Relaxed structures: Au8Ag3In2

Films of Au8Ag3In2 with (110) faces were cut to different thicknesses. Each has the bulk's composition, and bare surfaces. Indices refer to the conventional cell of the ordered crystal (Cmmm). The in-plane lattice was held at the bulk's, and all atoms relaxed.

The (110) surface of Au8Ag3In2 (Cmmm), 7.0 Å film, relaxed in PBEsol:
13
Lattice="3.9164 0 0 0 9.2365 0 0 0 18.3098" pbc="T T F"
Au 0 3.708 6.463
In 0 6.504 6.595
Ag 1.958 1.941 7.399
Au 1.958 8.025 7.671
Au 1.958 4.966 7.995
Au 0 0.376 8.614
Ag 0 3.213 9.155
Au 0 6.05 9.695
Au 1.958 1.46 10.314
Au 1.958 7.638 10.639
Ag 1.958 4.484 10.911
In 0 9.159 11.715
Au 0 2.718 11.847

The (110) surface of Au8Ag3In2 (Cmmm), 14.0 Å film, relaxed in PBEsol:
26
Lattice="3.9164 0 0 0 9.2365 0 0 0 25.3122" pbc="T T F"
Au 0 4.028 6.589
Au 1.958 8.565 6.957
In 0 6.761 7.136
Ag 1.958 2.215 7.154
Au 0 0.585 8.27
Au 1.958 5.082 8.252
Ag 0 3.232 9.251
Au 0 5.958 10.011
Au 1.958 1.343 10.082
In 0 8.691 10.849
Ag 1.958 4.133 11.155
Au 1.958 6.86 11.679
Au 0 2.128 11.869
Au 0 7.511 13.443
Au 1.958 2.779 13.634
Ag 1.958 5.505 14.157
In 0 0.947 14.463
Au 1.958 8.295 15.23
Au 0 3.68 15.301
Ag 0 6.407 16.061
Au 0 9.054 17.042
Au 1.958 4.556 17.06
In 0 2.877 18.176
Ag 1.958 7.423 18.158
Au 1.958 1.074 18.355
Au 0 5.611 18.724

The (110) surface of Au8Ag3In2 (Cmmm), 14.0 Å film, relaxed in r2SCAN:
26
Lattice="3.9334 0 0 0 9.3302 0 0 0 25.3122" pbc="T T F"
Au 0 4.054 6.514
Au 1.967 8.621 6.915
Ag 1.967 2.207 7.035
In 0 6.805 7.009
Au 0 0.6 8.223
Au 1.967 5.149 8.19
Ag 0 3.272 9.221
Au 0 6.037 9.956
Au 1.967 1.35 10.066
In 0 8.785 10.819
Ag 1.967 4.188 11.17
Au 1.967 6.949 11.645
Au 0 2.144 11.874
Au 0 7.592 13.438
Au 1.967 2.788 13.667
Ag 1.967 5.548 14.142
In 0 0.952 14.493
Au 1.967 8.386 15.246
Au 0 3.699 15.356
Ag 0 6.464 16.091
Au 1.967 4.588 17.122
Au 0 9.136 17.089
In 0 2.931 18.303
Ag 1.967 7.529 18.277
Au 1.967 1.115 18.397
Au 0 5.682 18.798

The (110) surface of Au8Ag3In2 (Cmmm), 21.0 Å film, relaxed in PBEsol:
39
Lattice="3.9164 0 0 0 9.2365 0 0 0 32.3146" pbc="T T F"
Au 0 4.048 6.592
Au 1.958 8.586 6.956
In 0 6.783 7.147
Ag 1.958 2.233 7.164
Au 0 0.596 8.275
Au 1.958 5.108 8.259
Ag 0 3.242 9.245
Au 0 5.969 10.033
Au 1.958 1.341 10.087
In 0 8.692 10.86
Ag 1.958 4.145 11.134
Au 1.958 6.874 11.705
Au 0 2.134 11.858
Au 0 7.514 13.488
Au 1.958 2.812 13.609
Ag 1.958 5.54 14.182
In 0 0.953 14.437
Au 0 3.715 15.259
Au 1.958 8.306 15.284
Ag 0 6.426 16.157
Au 1.958 4.546 17.03
Au 0 9.137 17.056
In 0 2.662 17.877
Ag 1.958 7.312 18.133
Au 1.958 0.803 18.706
Au 0 5.338 18.827
Au 0 1.481 20.456
Au 1.958 5.978 20.609
Ag 1.958 8.707 21.181
In 0 4.16 21.455
Au 1.958 2.274 22.228
Au 0 6.882 22.282
Ag 0 0.373 23.07
Au 0 3.019 24.04
Au 1.958 7.743 24.055
Ag 1.958 1.382 25.15
In 0 6.069 25.168
Au 1.958 4.266 25.359
Au 0 8.804 25.723

The (110) surface of Au8Ag3In2 (Cmmm), 21.0 Å film, relaxed in r2SCAN:
39
Lattice="3.9334 0 0 0 9.3302 0 0 0 32.3146" pbc="T T F"
Au 0 4.063 6.476
Au 1.967 8.631 6.88
Ag 1.967 2.217 7.003
In 0 6.815 6.963
Au 0 0.607 8.184
Au 1.967 5.174 8.157
Ag 0 3.281 9.17
Au 0 6.046 9.941
Au 1.967 1.345 10.022
In 0 8.782 10.786
Ag 1.967 4.199 11.092
Au 1.967 6.961 11.639
Au 0 2.145 11.812
Au 0 7.608 13.445
Au 1.967 2.833 13.587
Ag 1.967 5.593 14.139
In 0 0.964 14.412
Au 0 3.741 15.261
Au 1.967 8.403 15.264
Ag 0 6.491 16.157
Au 1.967 4.579 17.05
Au 0 9.241 17.054
In 0 2.688 17.903
Ag 1.967 7.389 18.176
Au 1.967 0.818 18.728
Au 0 5.374 18.869
Au 0 1.507 20.502
Au 1.967 6.021 20.675
Ag 1.967 8.783 21.222
In 0 4.2 21.528
Au 1.967 2.306 22.292
Au 0 6.936 22.373
Ag 0 0.371 23.144
Au 0 3.045 24.13
Au 1.967 7.808 24.157
Ag 1.967 1.434 25.312
Au 1.967 4.351 25.435
In 0 6.167 25.351
Au 0 8.919 25.839
